Relaxed structures: FeNiSi2O6

Biaxial strain was applied to FeNiSi2O6 in the (0001) plane. Positive strain is tensile. The atoms and the rest of the lattice relaxed, so that the only stress is the imposed one.

FeNiSi2O6 (R-3), -1% biaxial strain in the (0001) plane, spin-polarized, relaxed in PBE (VASP):
{"group": "R-3", "cell": {"a": 4.995, "c": 14.935}, "sites": [["Fe", "3a", 0, 0, 0], ["Ni", "3b", 0, 0, 0.5], ["O", "18f", 0.004, 0.3214, 0.752], ["Si", "6c", 0, 0, 0.2431]]}

FeNiSi2O6 (R-3), +1% biaxial strain in the (0001) plane, spin-polarized, relaxed in PBE (VASP):
{"group": "R-3", "cell": {"a": 5.096, "c": 14.657}, "sites": [["Fe", "3a", 0, 0, 0], ["Ni", "3b", 0, 0, 0.5], ["O", "18f", 0.0032, 0.6871, 0.7513], ["Si", "6c", 0, 0, 0.2454]]}

FeNiSi2O6 (R-3), +2% biaxial strain in the (0001) plane, spin-polarized, relaxed in PBE (VASP):
{"group": "R-3", "cell": {"a": 5.146, "c": 14.53}, "sites": [["Fe", "3a", 0, 0, 0], ["Ni", "3b", 0, 0, 0.5], ["O", "18f", 0.003, 0.3135, 0.751], ["Si", "6c", 0, 0, 0.2466]]}

FeNiSi2O6 (R-3), +2% biaxial strain in the (0001) plane, other dimensions held, spin-polarized, relaxed in PBE (VASP):
{"group": "R-3", "cell": {"a": 5.146, "c": 14.796}, "sites": [["Fe", "3a", 0, 0, 0], ["Ni", "3b", 0, 0, 0.5], ["O", "18f", 0.0032, 0.3137, 0.7509], ["Si", "6c", 0, 0, 0.2469]]}
